Relaxed structures from a DFT study of interstitial Zn in SnO2 (P42/mnm)

They can include metastable forms and reference structures, such as a clean host or a free molecule. Learned potentials proposed many of the starting structures, and made any amorphous part.

A periodic cell (O48Sn24Zn, charge +2), relaxed in r2SCAN:
73
Lattice="9.5187 0 0 0 9.5187 0 0 0 9.6027" pbc="T T T"
Sn 9.243 0.08 0.006
O 6.331 1.481 0.004
O 3.321 3.337 0.003
O 8.107 3.298 0.001
Sn 0.002 4.767 0.002
Sn 4.781 4.794 0.003
O 1.456 6.228 0.002
O 6.196 6.261 0.001
O 7.986 8.068 0.002
Sn 5.056 9.482 0.005
O 3.775 0.859 1.475
O 1.009 8.702 1.478
Sn 2.409 2.498 1.63
Sn 7.153 2.46 1.631
O 0.949 3.902 1.617
O 5.701 3.877 1.595
O 3.832 5.656 1.617
O 8.6 5.679 1.596
Sn 2.371 7.062 1.63
Sn 7.151 7.1 1.63
O 8.557 0.951 1.664
O 5.746 8.608 1.66
Sn 0.051 0.016 3.201
Sn 4.734 0.023 3.201
O 1.486 1.486 3.171
O 6.162 1.501 3.178
O 3.362 3.299 3.222
O 8.074 3.311 3.23
Sn 4.795 4.78 3.221
Sn 9.507 4.778 3.221
O 6.227 6.247 3.229
O 1.422 6.259 3.223
O 3.299 8.072 3.17
O 8.141 8.055 3.18
O 3.798 0.909 4.803
O 8.611 0.919 4.803
Sn 2.379 2.394 4.801
Sn 7.128 2.352 4.803
O 5.714 3.85 4.8
O 0.944 3.858 4.803
O 3.84 5.699 4.803
O 8.588 5.706 4.801
Sn 2.407 7.164 4.801
Sn 7.175 7.204 4.803
O 0.988 8.649 4.804
O 5.694 8.639 4.803
Sn 0.05 0.019 6.404
Sn 4.734 0.021 6.403
O 1.488 1.489 6.438
O 6.162 1.5 6.427
O 3.365 3.303 6.376
O 8.073 3.309 6.378
Sn 4.803 4.777 6.381
Sn 9.5 4.78 6.381
O 6.229 6.248 6.378
O 1.42 6.255 6.375
O 3.298 8.069 6.438
O 8.142 8.056 6.426
O 8.558 0.946 7.946
O 5.745 8.612 7.947
Sn 2.411 2.518 7.971
Sn 7.152 2.455 7.977
O 0.95 3.913 7.984
O 5.7 3.873 8.012
O 3.833 5.645 7.985
O 8.599 5.682 8.01
Sn 2.371 7.041 7.969
Sn 7.151 7.104 7.976
O 3.779 0.869 8.127
O 1.01 8.693 8.124
Zn 2.395 0.02 9.547
O 1.334 1.604 9.599
O 3.448 7.95 9.599

A periodic cell (O48Sn24Zn, charge +2), relaxed in r2SCAN:
73
Lattice="9.5187 0 0 0 9.5187 0 0 0 9.6027" pbc="T T T"
O 8.072 3.297 0.002
O 6.207 6.22 0.002
O 1.409 1.491 0.051
O 3.351 8.024 0.051
Zn 2.379 9.516 0.806
O 3.874 0.972 1.546
O 0.884 8.544 1.548
O 8.575 0.928 1.618
Sn 7.135 2.407 1.613
Sn 2.418 2.615 1.646
O 5.676 3.824 1.595
O 0.923 3.928 1.617
O 3.838 5.589 1.617
O 8.602 5.692 1.595
Sn 2.343 6.901 1.647
Sn 7.144 7.111 1.613
O 5.704 8.591 1.618
O 1.508 1.447 3.12
O 3.25 8.07 3.12
Sn 9.513 0.016 3.209
O 6.196 1.455 3.191
O 8.047 3.295 3.209
Sn 4.822 4.753 3.234
Sn 9.457 4.763 3.234
O 6.23 6.223 3.208
O 8.082 8.062 3.191
Sn 4.765 9.501 3.209
O 3.339 3.33 3.265
O 1.421 6.187 3.265
O 3.81 0.899 4.782
O 8.612 0.931 4.803
Sn 2.363 2.355 4.806
Sn 7.126 2.358 4.807
O 0.911 3.804 4.79
O 5.691 3.829 4.822
O 3.848 5.713 4.79
O 8.588 5.688 4.823
Sn 2.396 7.162 4.806
Sn 7.153 7.158 4.807
O 0.95 8.619 4.783
O 5.667 8.586 4.803
Sn 4.736 0.015 6.394
O 1.482 1.428 6.418
O 6.187 1.466 6.41
O 3.309 3.288 6.397
O 8.067 3.311 6.378
Sn 0.021 4.745 6.394
Sn 4.738 4.772 6.394
O 1.45 6.229 6.397
O 6.211 6.206 6.378
O 3.278 8.088 6.419
O 8.092 8.051 6.41
Sn 0.023 9.502 6.395
O 8.568 0.959 7.936
O 5.709 8.557 7.936
Sn 2.397 2.384 7.992
Sn 7.143 2.44 7.967
O 0.924 3.815 8.009
O 5.673 3.847 7.992
O 3.836 5.703 8.01
O 8.605 5.669 7.992
Sn 2.363 7.133 7.992
Sn 7.135 7.077 7.967
O 3.83 0.873 8.079
O 0.931 8.645 8.08
Sn 9.284 0.038 9.554
O 6.311 1.454 9.584
O 3.306 3.324 9.583
Sn 4.788 4.763 9.587
Sn 9.491 4.754 9.587
O 1.454 6.193 9.583
O 7.968 8.063 9.583
Sn 4.995 9.48 9.554

A periodic cell (O96Sn48Zn, charge +2), relaxed in r2SCAN:
145
Lattice="-9.5187 -9.5187 0 9.5187 -9.5187 0 0 -9.5187 9.6027" pbc="T T T"
Sn -4.478 -9.565 0
Sn 9.237 -9.47 0
O -8.522 -10.362 1.48
O -5.756 -8.674 1.48
Sn -2.406 -16.63 1.609
Sn 2.393 -16.562 1.629
O -3.833 -15.187 1.593
O 0.922 -15.176 1.607
O -5.682 -13.379 1.607
O -0.926 -13.368 1.593
O 3.826 -13.367 1.599
Sn -7.153 -11.993 1.629
Sn -2.354 -11.925 1.61
Sn 2.374 -11.9 1.592
Sn 7.112 -11.929 1.612
O 0.918 -10.445 1.59
O 5.689 -10.448 1.598
O -0.929 -8.588 1.598
O 3.841 -8.591 1.59
Sn -2.352 -7.107 1.612
Sn 2.385 -7.137 1.592
O -3.836 -5.684 1.596
O 0.933 -5.669 1.599
O -0.923 -3.834 1.596
O -0.967 -18.106 1.652
O -3.792 -10.449 1.652
O -1.421 -20.5 3.174
Sn 0.03 -19.04 3.201
O -3.326 -17.575 3.198
O 1.477 -17.578 3.174
O -6.208 -15.735 3.195
O -1.461 -15.731 3.202
O 3.334 -15.742 3.22
Sn -4.746 -14.286 3.211
Sn -0.014 -14.269 3.211
Sn 4.769 -14.268 3.2
O -8.093 -12.813 3.221
O -3.299 -12.823 3.202
O 1.448 -12.821 3.195
O 6.215 -12.817 3.215
O -6.236 -10.978 3.174
O -1.433 -10.98 3.198
O 3.306 -10.975 3.188
Sn -4.79 -9.515 3.202
Sn 0.006 -9.517 3.192
Sn 4.753 -9.52 3.192
O -3.338 -8.055 3.174
O 1.453 -8.062 3.188
O -1.455 -6.219 3.215
Sn -0.01 -4.768 3.2
Sn -2.37 -21.397 4.799
Sn 2.387 -21.413 4.815
O 0.945 -19.951 4.792
O -0.922 -18.119 4.792
O 3.814 -18.123 4.792
Sn -2.391 -16.677 4.794
Sn 2.373 -16.66 4.814
O -3.829 -15.207 4.805
O 0.925 -15.205 4.793
O 5.69 -15.208 4.787
O 3.834 -13.352 4.801
O -5.684 -13.35 4.793
O -0.93 -13.348 4.805
O 8.588 -13.348 4.787
Sn -2.369 -11.878 4.794
Sn 2.387 -11.895 4.778
O -3.837 -10.436 4.792
O 0.946 -10.43 4.803
O 5.679 -10.437 4.8
O -0.92 -8.6 4.8
O 3.813 -8.607 4.803
Sn -2.389 -7.159 4.799
Sn 2.373 -7.142 4.779
O 0.925 -5.685 4.801
Sn -0.017 -23.784 6.382
O 1.447 -22.339 6.398
O -1.436 -20.498 6.396
O 3.307 -20.494 6.406
Sn -4.789 -19.038 6.393
Sn 0.004 -19.035 6.4
Sn 4.755 -19.039 6.4
O -3.341 -17.574 6.42
O 1.452 -17.58 6.405
O 6.195 -17.576 6.395
O -6.183 -15.738 6.369
O -1.457 -15.739 6.378
O 3.312 -15.735 6.398
O 8.059 -15.732 6.391
Sn -4.747 -14.265 6.391
Sn -0.012 -14.289 6.391
Sn 4.776 -14.289 6.382
O -3.302 -12.816 6.379
O 1.424 -12.817 6.369
O 6.218 -12.823 6.392
O -1.418 -10.98 6.419
O 3.281 -10.98 6.423
Sn 0.03 -9.517 6.393
O 1.479 -8.056 6.424
O -3.794 -19.965 7.947
O 8.554 -18.108 7.946
O 0.919 -24.689 7.986
O -0.928 -22.886 8.002
O 3.824 -22.888 7.993
Sn -2.355 -21.442 7.985
Sn 2.374 -21.418 8.001
O 0.917 -19.964 8.002
O 5.69 -19.966 7.995
O -0.93 -18.108 7.995
O 3.842 -18.11 8.002
Sn 2.385 -16.656 8
Sn -2.354 -16.628 7.981
Sn 7.115 -16.631 7.985
Sn -7.125 -16.545 7.962
O -3.838 -15.204 7.997
O 0.935 -15.185 7.993
O 5.687 -15.188 8.002
O -0.921 -13.351 7.997
O 3.839 -13.385 7.986
Sn 2.366 -12.009 7.962
Sn -2.405 -11.927 7.981
O -5.759 -18.188 8.114
O 0.998 -10.367 8.113
Zn -7.139 -19.037 9.548
O 1.327 -26.983 9.597
O -1.439 -25.275 9.599
Sn -0.005 -23.795 9.599
O -3.321 -22.317 9.599
O 1.45 -22.347 9.598
O -6.087 -20.61 9.597
O -1.492 -20.468 9.599
O 3.309 -20.503 9.597
O 8.012 -20.537 9.599
Sn 0 -19.029 9.598
Sn 4.76 -19.044 9.598
O 1.45 -17.571 9.597
O 6.252 -17.605 9.599
O -3.253 -17.536 9.599
O -6.213 -15.73 9.599
O -1.452 -15.719 9.597
O 3.309 -15.727 9.598
Sn -4.753 -14.268 9.598
Sn -0.006 -14.286 9.598
Sn 4.763 -14.278 9.599
O -3.307 -12.836 9.597
O 1.453 -12.824 9.599

A periodic cell (O96Sn48Zn, charge +2), relaxed in r2SCAN:
145
Lattice="-9.5187 -9.5187 0 9.5187 -9.5187 0 0 -9.5187 9.6027" pbc="T T T"
O 1.41 -17.558 0.043
O 1.45 -12.831 0.001
O -6.17 -10.998 0.043
O 3.308 -10.985 0.004
Sn -0.001 -9.512 0.001
Sn 4.76 -9.525 0.001
O 1.45 -8.052 0.004
O -1.458 -6.202 0.008
O 3.309 -6.206 0.001
O -3.301 -3.316 0.008
Zn -7.139 -9.519 0.804
O -0.937 -18.114 1.617
Sn -2.391 -16.644 1.604
Sn 2.409 -16.427 1.648
O -3.822 -15.199 1.593
O 0.893 -15.149 1.611
O -5.652 -13.407 1.611
O -0.937 -13.356 1.593
O 3.816 -13.382 1.606
Sn -7.168 -12.128 1.648
Sn -2.368 -11.911 1.605
Sn 2.373 -11.898 1.6
Sn 7.129 -11.913 1.612
O -8.62 -10.49 1.558
O -3.822 -10.442 1.617
O 0.913 -10.447 1.597
O 5.692 -10.448 1.6
O -0.934 -8.589 1.6
O 3.845 -8.59 1.597
O -5.658 -8.548 1.558
Sn -2.37 -7.124 1.612
Sn 2.386 -7.139 1.6
O -3.851 -5.694 1.606
O 0.942 -5.655 1.607
O -0.909 -3.824 1.606
O 1.507 -17.588 3.132
O -6.266 -10.968 3.132
O -1.435 -20.491 3.193
Sn -0.005 -19.021 3.218
O -3.3 -17.584 3.2
O -6.206 -15.736 3.203
O -1.454 -15.733 3.201
Sn -4.727 -14.309 3.22
Sn 4.786 -14.25 3.216
Sn -0.033 -14.247 3.219
O -3.305 -12.823 3.201
O 1.447 -12.82 3.203
O 6.23 -12.816 3.211
O -1.46 -10.972 3.201
O 3.308 -10.975 3.192
Sn -4.755 -9.534 3.219
Sn -0.004 -9.515 3.194
Sn 4.763 -9.522 3.194
O -3.326 -8.065 3.193
O 1.45 -8.062 3.192
O -1.471 -6.221 3.211
Sn -0.027 -4.787 3.216
O 3.327 -15.697 3.264
O -8.087 -12.859 3.264
Sn -2.366 -21.408 4.808
Sn 2.39 -21.405 4.821
O -3.829 -19.959 4.798
O 0.944 -19.944 4.792
O -0.906 -18.101 4.808
O 3.815 -18.131 4.792
Sn -2.38 -16.666 4.8
Sn 2.368 -16.669 4.821
Sn 7.124 -16.666 4.808
O -3.829 -15.212 4.819
O 0.92 -15.208 4.789
O 5.685 -15.197 4.806
O 8.592 -13.359 4.806
O -5.679 -13.348 4.79
O -0.931 -13.344 4.819
O 3.84 -13.329 4.805
Sn -2.38 -11.89 4.801
Sn 2.382 -11.888 4.79
O -3.853 -10.455 4.809
O 0.928 -10.441 4.793
O -0.931 -8.597 4.798
O 3.831 -8.596 4.793
Sn 2.377 -7.149 4.79
O 0.918 -5.708 4.805
Sn 0.009 -23.811 6.395
O 1.458 -22.348 6.405
O -1.432 -20.498 6.399
O 3.302 -20.488 6.41
Sn -4.771 -19.026 6.383
Sn 0.01 -19.04 6.414
Sn 4.749 -19.035 6.414
O -3.309 -17.578 6.414
O 1.457 -17.586 6.41
O 6.19 -17.576 6.399
O -6.203 -15.751 6.395
O -1.445 -15.727 6.385
O 3.301 -15.727 6.405
O 8.058 -15.731 6.398
Sn -4.768 -14.277 6.403
Sn 0.009 -14.278 6.403
Sn 4.749 -14.263 6.396
O -3.314 -12.828 6.385
O 1.443 -12.805 6.395
O 6.219 -12.824 6.398
O -1.45 -10.978 6.414
O 3.285 -10.954 6.412
Sn 0.011 -9.53 6.383
O 1.473 -8.083 6.412
O -3.8 -19.985 7.94
O 8.558 -18.089 7.94
O 0.926 -24.742 8.011
O -0.918 -22.887 7.992
O 3.833 -22.876 8.003
Sn -2.353 -21.444 7.988
Sn 2.376 -21.421 8.01
O 0.922 -19.966 8.011
O 5.681 -19.97 8.001
O -0.922 -18.104 8.001
O 3.836 -18.108 8.011
Sn -7.123 -16.653 7.985
Sn 2.382 -16.654 8.009
Sn -2.349 -16.625 7.984
Sn 7.111 -16.631 7.988
O -3.834 -15.203 8.002
O 0.926 -15.199 8.003
O 5.677 -15.187 7.992
O -0.925 -13.352 8.002
O 3.833 -13.332 8.011
Sn -2.41 -11.93 7.984
Sn 2.364 -11.902 7.985
O -5.689 -18.163 8.07
O 0.929 -10.393 8.07
O -1.445 -25.267 9.598
Sn -0.015 -23.787 9.591
O -3.315 -22.325 9.598
O -1.484 -20.474 9.597
O 8.01 -20.523 9.593
Sn -4.53 -19.066 9.556
Sn 9.29 -19.008 9.555
O -3.251 -17.551 9.593
O 6.243 -17.6 9.597
O -6.216 -15.719 9.586
Sn -4.746 -14.266 9.599
Sn -0.014 -14.29 9.599
Sn 4.774 -14.288 9.592
O 1.456 -12.836 9.587

A periodic cell (O48Sn24Zn, charge +2), relaxed in HSE06:
73
Lattice="9.5187 0 0 0 9.5187 0 0 0 9.6027" pbc="T T T"
Sn 9.257 0.074 0.005
O 6.324 1.484 0.003
O 3.319 3.328 0.002
O 8.102 3.3 0.001
Sn 0.002 4.77 0.002
Sn 4.78 4.79 0.002
O 1.461 6.231 0.001
O 6.2 6.258 0.001
O 7.987 8.069 0.003
Sn 5.048 9.485 0.006
O 3.777 0.859 1.479
O 1.006 8.698 1.482
Sn 2.405 2.497 1.631
Sn 7.151 2.456 1.631
O 0.947 3.905 1.617
O 5.701 3.878 1.595
O 3.836 5.653 1.617
O 8.6 5.679 1.597
Sn 2.379 7.062 1.63
Sn 7.152 7.103 1.631
O 8.559 0.947 1.655
O 5.745 8.612 1.655
Sn 0.047 0.02 3.203
Sn 4.738 0.019 3.201
O 1.484 1.49 3.174
O 6.167 1.5 3.183
O 3.356 3.299 3.221
O 8.073 3.312 3.224
Sn 4.794 4.779 3.221
Sn 9.509 4.779 3.222
O 6.228 6.247 3.224
O 1.427 6.259 3.22
O 3.301 8.068 3.174
O 8.136 8.057 3.182
O 3.805 0.908 4.804
O 8.607 0.92 4.803
Sn 2.379 2.394 4.802
Sn 7.13 2.36 4.802
O 0.942 3.86 4.803
O 5.711 3.855 4.801
O 3.842 5.698 4.803
O 8.591 5.703 4.801
Sn 2.405 7.164 4.801
Sn 7.173 7.198 4.802
O 0.981 8.65 4.804
O 5.696 8.638 4.802
Sn 0.046 0.023 6.403
Sn 4.74 0.016 6.403
O 1.485 1.493 6.434
O 6.167 1.5 6.422
O 3.359 3.302 6.379
O 8.072 3.31 6.382
Sn 4.801 4.777 6.381
Sn 9.502 4.781 6.381
O 6.23 6.248 6.382
O 1.425 6.256 6.379
O 3.3 8.066 6.434
O 8.136 8.058 6.422
O 8.56 0.943 7.954
Sn 2.405 2.516 7.97
Sn 7.151 2.453 7.976
O 0.947 3.915 7.986
O 5.701 3.875 8.01
O 3.836 5.644 7.985
O 8.6 5.681 8.008
Sn 2.378 7.044 7.97
Sn 7.153 7.106 7.976
O 5.744 8.615 7.955
O 3.779 0.866 8.122
O 1.007 8.692 8.12
Zn 2.392 0.02 9.548
O 1.348 1.602 9.601
O 3.435 7.957 9.6

A periodic cell (O48Sn24Zn, charge +1, net moment 1 μB), relaxed in HSE06:
73
Lattice="9.5187 0 0 0 9.5187 0 0 0 9.6027" pbc="T T T"
Sn 9.252 0.079 0.006
O 6.319 1.487 0.003
O 3.326 3.331 0.002
O 8.105 3.3 0.001
Sn 0.004 4.767 0.002
Sn 4.78 4.792 0.002
O 1.457 6.228 0.001
O 6.198 6.258 0.001
O 7.987 8.069 0.003
Sn 5.05 9.48 0.005
O 3.774 0.861 1.482
O 1.008 8.697 1.48
Sn 2.406 2.496 1.63
Sn 7.151 2.456 1.631
O 0.95 3.906 1.618
O 5.706 3.88 1.595
O 3.833 5.652 1.62
O 8.596 5.677 1.597
Sn 2.378 7.062 1.63
Sn 7.152 7.102 1.631
O 8.552 0.948 1.661
O 5.75 8.61 1.658
Sn 0.048 0.018 3.202
Sn 4.736 0.021 3.2
O 1.48 1.491 3.175
O 6.163 1.504 3.183
O 3.36 3.3 3.222
O 8.076 3.313 3.225
Sn 4.794 4.778 3.221
Sn 9.508 4.78 3.222
O 6.226 6.246 3.225
O 1.424 6.258 3.221
O 3.304 8.066 3.175
O 8.139 8.053 3.183
O 3.801 0.909 4.805
O 8.603 0.918 4.804
Sn 2.379 2.394 4.801
Sn 7.131 2.359 4.802
O 0.944 3.861 4.801
O 5.716 3.856 4.8
O 3.84 5.697 4.804
O 8.587 5.702 4.802
Sn 2.405 7.164 4.801
Sn 7.172 7.199 4.802
O 0.983 8.649 4.803
O 5.7 8.64 4.801
Sn 0.047 0.021 6.404
Sn 4.738 0.018 6.404
O 1.482 1.495 6.433
O 6.164 1.503 6.422
O 3.362 3.304 6.378
O 8.075 3.311 6.381
Sn 4.801 4.777 6.381
Sn 9.502 4.781 6.38
O 6.228 6.247 6.381
O 1.422 6.255 6.378
O 3.303 8.063 6.433
O 8.139 8.054 6.422
O 5.75 8.613 7.949
O 8.554 0.945 7.951
Sn 2.407 2.515 7.97
Sn 7.15 2.453 7.976
O 0.951 3.915 7.982
O 5.706 3.878 8.009
O 3.833 5.642 7.985
O 8.596 5.679 8.01
Sn 2.377 7.044 7.97
Sn 7.153 7.105 7.976
O 3.776 0.868 8.123
O 1.01 8.691 8.119
Zn 2.392 0.02 9.548
O 1.344 1.604 9.601
O 3.44 7.954 9.601

A periodic cell (O48Sn24Zn, charge +2), relaxed in DD-RSH-CAM:
73
Lattice="9.5187 0 0 0 9.5187 0 0 0 9.6027" pbc="T T T"
Sn 9.259 0.071 0.005
O 6.323 1.482 0.002
O 3.313 3.326 0.001
O 8.096 3.302 0.001
Sn 0 4.772 0.002
Sn 4.782 4.788 0.002
O 1.467 6.232 0.001
O 6.206 6.257 0.001
O 7.986 8.072 0.003
Sn 5.046 9.488 0.005
O 3.775 0.856 1.478
O 1.008 8.701 1.481
O 8.562 0.943 1.649
Sn 2.397 2.501 1.631
Sn 7.15 2.453 1.63
O 0.941 3.908 1.616
O 5.7 3.877 1.596
O 3.842 5.65 1.616
O 8.602 5.681 1.597
Sn 2.386 7.058 1.631
Sn 7.153 7.106 1.629
O 5.742 8.615 1.648
Sn 0.043 0.024 3.203
Sn 4.742 0.015 3.202
O 1.485 1.493 3.177
O 6.172 1.5 3.185
O 3.35 3.3 3.217
O 8.069 3.311 3.219
Sn 4.794 4.778 3.22
Sn 9.509 4.78 3.221
O 6.232 6.247 3.219
O 1.434 6.258 3.217
O 3.3 8.065 3.177
O 8.131 8.057 3.185
O 3.812 0.907 4.804
O 8.608 0.922 4.803
Sn 2.382 2.396 4.802
Sn 7.131 2.367 4.802
O 0.939 3.861 4.803
O 5.705 3.858 4.801
O 3.845 5.697 4.802
O 8.597 5.7 4.801
Sn 2.402 7.162 4.801
Sn 7.171 7.191 4.802
O 5.695 8.636 4.803
O 0.974 8.651 4.804
Sn 0.042 0.026 6.402
Sn 4.744 0.012 6.403
O 1.486 1.496 6.431
O 6.172 1.5 6.42
O 3.352 3.303 6.383
O 8.069 3.31 6.386
Sn 4.799 4.777 6.382
Sn 9.503 4.781 6.381
O 6.234 6.248 6.387
O 1.433 6.255 6.383
O 3.299 8.062 6.431
O 8.13 8.058 6.42
O 8.563 0.94 7.96
Sn 2.398 2.518 7.969
Sn 7.149 2.45 7.976
O 0.942 3.917 7.987
O 5.7 3.874 8.009
O 3.841 5.642 7.986
O 8.602 5.682 8.008
Sn 2.386 7.041 7.97
Sn 7.154 7.108 7.977
O 5.741 8.618 7.961
O 3.775 0.861 8.123
O 1.011 8.697 8.121
Zn 2.391 0.02 9.549
O 1.359 1.599 9.601
O 3.424 7.96 9.601

A periodic cell (O48Sn24Zn, charge +1, net moment 1 μB), relaxed in DD-RSH-CAM:
73
Lattice="9.5187 0 0 0 9.5187 0 0 0 9.6027" pbc="T T T"
Sn 9.255 0.076 0.006
O 6.319 1.485 0.003
O 3.32 3.33 0.002
O 8.099 3.302 0.001
Sn 0.002 4.769 0.002
Sn 4.782 4.789 0.002
O 1.464 6.228 0.001
O 6.203 6.256 0.001
O 7.986 8.072 0.003
Sn 5.047 9.483 0.005
O 3.772 0.858 1.481
O 1.011 8.701 1.479
Sn 2.399 2.5 1.631
Sn 7.15 2.453 1.63
O 0.945 3.909 1.617
O 5.704 3.879 1.595
O 3.839 5.649 1.619
O 8.598 5.678 1.598
Sn 2.385 7.059 1.631
Sn 7.153 7.105 1.63
O 8.556 0.945 1.654
O 5.747 8.613 1.651
Sn 0.044 0.022 3.202
Sn 4.739 0.017 3.201
O 1.482 1.495 3.178
O 6.169 1.504 3.186
O 3.353 3.302 3.218
O 8.072 3.313 3.22
Sn 4.794 4.778 3.221
Sn 9.508 4.78 3.221
O 6.23 6.246 3.22
O 1.431 6.256 3.218
O 3.302 8.063 3.178
O 8.134 8.054 3.185
O 3.808 0.908 4.804
O 8.604 0.92 4.804
Sn 2.382 2.396 4.801
Sn 7.132 2.366 4.802
O 0.941 3.861 4.801
O 5.71 3.859 4.8
O 3.844 5.697 4.804
O 8.593 5.699 4.802
Sn 2.402 7.162 4.801
Sn 7.171 7.192 4.802
O 0.976 8.65 4.803
O 5.699 8.638 4.801
Sn 0.043 0.025 6.404
Sn 4.742 0.015 6.403
O 1.482 1.498 6.429
O 6.17 1.503 6.419
O 3.355 3.305 6.382
O 8.071 3.312 6.386
Sn 4.8 4.777 6.381
Sn 9.503 4.781 6.381
O 6.231 6.247 6.386
O 1.429 6.253 6.382
O 3.302 8.06 6.43
O 8.133 8.055 6.42
O 8.557 0.942 7.958
Sn 7.149 2.45 7.977
Sn 2.4 2.517 7.97
O 0.945 3.917 7.984
O 5.704 3.877 8.008
O 3.838 5.641 7.986
O 8.598 5.681 8.009
Sn 2.384 7.042 7.97
Sn 7.154 7.108 7.977
O 5.746 8.616 7.955
O 3.772 0.863 8.123
O 1.014 8.696 8.12
Zn 2.392 0.02 9.549
O 1.354 1.6 9.601
O 3.429 7.958 9.601
